Relaxed structures: MoRu

In MoRu, every Ru atom was replaced by Co, Rh or Pt. Each began in the structure of MoRu, and the atoms and the lattice relaxed within its symmetry.

MoCo (P-6m2), spin-polarized, relaxed in PBEsol (GPAW):
{"group": "P-6m2", "cell": {"a": 2.661, "c": 4.168}, "sites": [["Co", "1e", "2/3", "1/3", 0], ["Mo", "1b", 0, 0, 0.5]]}

MoRh (P-6m2), relaxed in PBEsol (GPAW):
{"group": "P-6m2", "cell": {"a": 2.742, "c": 4.407}, "sites": [["Mo", "1b", 0, 0, 0.5], ["Rh", "1e", "2/3", "1/3", 0]]}

MoPt (P-6m2), relaxed in PBEsol (GPAW):
{"group": "P-6m2", "cell": {"a": 2.779, "c": 4.483}, "sites": [["Mo", "1b", 0, 0, 0.5], ["Pt", "1e", "2/3", "1/3", 0]]}

MoCo (P-6m2), held on the lattice of MoRu, spin-polarized, relaxed in PBEsol (GPAW):
{"group": "P-6m2", "cell": {"a": 2.738, "c": 4.4}, "sites": [["Co", "1e", "2/3", "1/3", 0], ["Mo", "1b", 0, 0, 0.5]]}
